Crystal record: Be3Cd2Zn2Te7 (R3m)

Be3Cd2Zn2Te7 was built from Be3Cd2Zn2Se7 (R3m; itself made from ZnSe by substitution) by replacing Se by Te.

Method
The geometry is from PBEsol (VASP, 450 eV cutoff) under symmetry constraints. Single-point runs followed with r2SCAN (VASP). Values from the machine-learned potential MACE-MPA-0+D3(BJ) follow a separate relaxation.

Computing times, on virtual CPUs of a shared server
Method | k-points | One run
PBEsol (VASP) | 7×7×7 | 3.7 min on 4 CPUs
r2SCAN (VASP) | 7×7×7 | 22 min on 12 CPUs
MACE-MPA-0+D3(BJ) | n/a | under 1 s on 1 CPU
One run is the wall time to compute the 14-atom cell from scratch, at fixed geometry with those k-points, plus any analysis of its bands, orbitals and charges, which differs between methods.

Spin-orbit coupling is left out of the properties listed below, though the crystal holds Te.

Properties
Method | Band gap (eV) | Formation energy (eV/atom) | Volume per atom (Å³) | Bulk modulus (GPa)
PBEsol | 1.28 | −0.309 | 27.06 | n/a
MACE-MPA-0+D3(BJ) | n/a | −0.266 | 27.26 | 54
r2SCAN | 1.87 | n/a | n/a | n/a

In PBEsol the gap is direct; the valence edge is mainly Te p; the conduction edge is mainly Te s and Zn s.

Stability
At 0 K, MACE-MPA-0+D3(BJ) finds no imaginary vibration in a supercell of 56 atoms.

Structure
data_Be3Cd2Zn2Te7
_symmetry_space_group_name_H-M 'R3m'
_symmetry_Int_Tables_number 160
_cell_length_a 4.222
_cell_length_b 4.222
_cell_length_c 73.606
_cell_angle_alpha 90
_cell_angle_beta 90
_cell_angle_gamma 120
loop_
_atom_site_label
_atom_site_fract_x
_atom_site_fract_y
_atom_site_fract_z
Be1 0 0 0.7126
Be2 0 0 0.858
Be3 0 0 0.2885
Zn1 0 0 0.0003
Zn2 0 0 0.4246
Te1 0 0 0.6797
Te2 0 0 0.389
Te3 0 0 0.1039
Te4 0 0 0.8252
Te5 0 0 0.5342
Te6 0 0 0.2557
Te7 0 0 0.9648
Cd1 0 0 0.1415
Cd2 0 0 0.572